Pb2CdCl6 (I4/mmm)

This crystal was built from Ba2CaCl6 (I4/mmm; itself made from Ba2ZnF6 by substitution) by replacing Ba by Pb, then replacing Ca by Cd.

How was it computed?
The geometry is from PBE (VASP, 450 eV cutoff) under symmetry constraints. Single-point runs followed with the hybrid HSE06@PBE (GPAW). Values from the machine-learned potential PET-OMAD-S follow a separate relaxation.

Computing times, on virtual CPUs of a shared Intel Xeon (Granite Rapids) server
Method | k-points | One run
PBE (VASP) | 5×5×5 | not given
r2SCAN (our DFT code) | 5×5×5 | 62 s on 1 CPU
HSE06@PBE (GPAW) | 3×3×3 | not given
PET-OMAD-S | n/a | under 1 s on 1 CPU
One run is the wall time to compute the 9-atom cell from scratch, at fixed geometry with those k-points, plus any analysis of its bands, orbitals and charges, which differs between methods.

A machine-learned potential finds that this structure, once disturbed, distorts and gains at least 160 meV per atom. The HSE06@PBE k-mesh misses a band edge, which was reached by a step of 0.27 eV along the PBE bands. Spin-orbit coupling is left out of the properties listed below, though the crystal holds Pb.

Where are the atoms?
The crystal is tetragonal (I4/mmm). Its primitive cell in extended XYZ format, in Å:
9
Lattice="0 -5.4469 0 -5.4469 0 0 2.7235 -2.7235 -8.5722" pbc="T T T"
Cl 0 -5.447 -6.002
Cl -2.723 -2.723 -2.57
Cl 0 -2.723 0
Cl 0 -2.723 -4.286
Cl -2.723 -5.447 -4.286
Cl -2.723 0 0
Cd -2.723 -2.723 0
Pb 0 -5.447 -3.146
Pb -2.723 -2.723 -5.427

What is known of its stability?
At 0 K, PBE in our DFT code finds it unstable, with imaginary vibration at the zone centre (down to 48i cm⁻¹).

What does the calculation predict?
Method | Band gap (eV) | Formation energy (eV/atom) | Volume per atom (Å³) | Harmonic-mean electron mass (m_e)
PBE | 2.04 | −0.978 | 28.26 | 0.356
HSE06@PBE | 3.28 | n/a | n/a | n/a
PET-OMAD-S | n/a | −0.985 | 25.94 | n/a

In PBE the gap is indirect; the valence edge is mainly Cl p; the conduction edge is mainly Cd s and Pb p.